Orthorhombic TbPr2Ru8Fe3 from first principles

The starting structure is that of Tb3Rh3Ga8 (Immm), with the Tb on one of its sites replaced by Pr, Rh replaced by Fe, and Ga replaced by Ru.

Method
VASP relaxed the atoms and the lattice in PBE, with PBE PAW potentials (Fe_pv, Ru_pv, Pr_3, Tb_3), a 520 eV cutoff, Gaussian smearing of 0.1 eV and 6×3×2 k-points along the computed cell's own vectors. The spins are collinear and spin–orbit coupling is left out, so no moment has an orbital part. An atom's moment is the part within a sphere round it, so the atoms' moments needn't add up to the cell's. In a test, such moments on V to Ni lay typically 0.2 to 0.4 μB from measured ordered moments. In a test, a search of spin orders like the one below ended with antiparallel spins for three in four known antiferromagnets, and with parallel ones for seven in eight ferromagnets.

Computing times, on virtual CPUs of a shared Intel Xeon server
Method | k-points | Work | Runs | Total CPU time
PBE (VASP) | 6×3×2 | 1 cell of 28 atoms, relaxed | 10 | 20 h
A total includes any relaxation, mostly from another method's geometry, and further runs for band edges, spin states, other properties or references, whose cells and meshes can differ.

The 4f electrons of Pr are frozen in the core, as in Pr³⁺, so no computed moment includes theirs. By Hund's rules the free ion has 3.2 μB, from spin and orbit together, and a crystal's field can lower that. The 4f electrons of Tb are frozen in the core, as in Tb³⁺, so no computed moment includes theirs. By Hund's rules the free ion has 9 μB, from spin and orbit together, and a crystal's field can lower that. The PBE formation energy is against the pure elements, each relaxed by the same method, and has no fitted corrections. In a test on known compounds, such values lay typically 0.05 eV per atom from measured enthalpies, and over 0.18 in one case of ten.

Structure
The crystal is orthorhombic (Immm). Its 28-atom cell in extended XYZ format, in Å:
28
Lattice="4.3604 0 0 0 9.339 0 0 0 11.9222" pbc="T T T"
Fe 2.18 0 0
Fe 2.18 2.478 5.961
Fe 2.18 6.861 5.961
Fe 0 4.67 5.961
Fe 0 7.148 0
Fe 0 2.191 0
Ru 0 6.809 4.466
Ru 0 2.53 7.456
Ru 0 2.53 4.466
Ru 0 6.809 7.456
Ru 2.18 1.272 8.071
Ru 2.18 8.067 3.851
Ru 2.18 8.067 8.071
Ru 2.18 1.272 3.851
Ru 2.18 2.139 10.427
Ru 2.18 7.2 1.495
Ru 2.18 7.2 10.427
Ru 2.18 2.139 1.495
Ru 0 5.941 2.11
Ru 0 3.398 9.812
Ru 0 3.398 2.11
Ru 0 5.941 9.812
Pr 0 0 2.147
Pr 0 0 9.775
Pr 2.18 4.67 8.108
Pr 2.18 4.67 3.814
Tb 0 0 5.961
Tb 2.18 4.67 0

Spin moments in μB, without the 4f electrons of Pr and Tb, in the same order of atoms:
PBE: 2.66 −2.32 −2.32 −2.66 2.32 2.32 −0.15 −0.15 −0.15 −0.15 −0.04 −0.04 −0.04 −0.04 0.15 0.15 0.15 0.15 0.04 0.04 0.04 0.04 −0.09 −0.09 0.09 0.09 0.07 −0.07

Results
Net spin moment of the 28-atom cell, without the 4f electrons of Pr and Tb: PBE gives 0.00 μB
Formation energy: PBE gives 0.040 eV/atom
Volume: PBE gives 17.34 Å³ per atom

In PBE the state given has antiparallel spins that cancel, and no gap or one of under 0.1 eV. Its spins started with sizes of 3 μB on Fe. The cell was doubled to hold this order. The crystal was first relaxed from a start with parallel spins, and two other patterns of signs were then tried at that geometry. The lower lay 8 meV per atom of Fe below the first state, so it was relaxed in its turn and is the one given. The first had parallel spins, with a net moment of 14.39 μB for this cell. So small a difference leaves the true order open. The relaxation kept the symmetry of the atoms and their starting spins. Any distortions of under 0.02 Å were then averaged out.

As the formation energy is positive, the crystal is unstable against its elements in this method.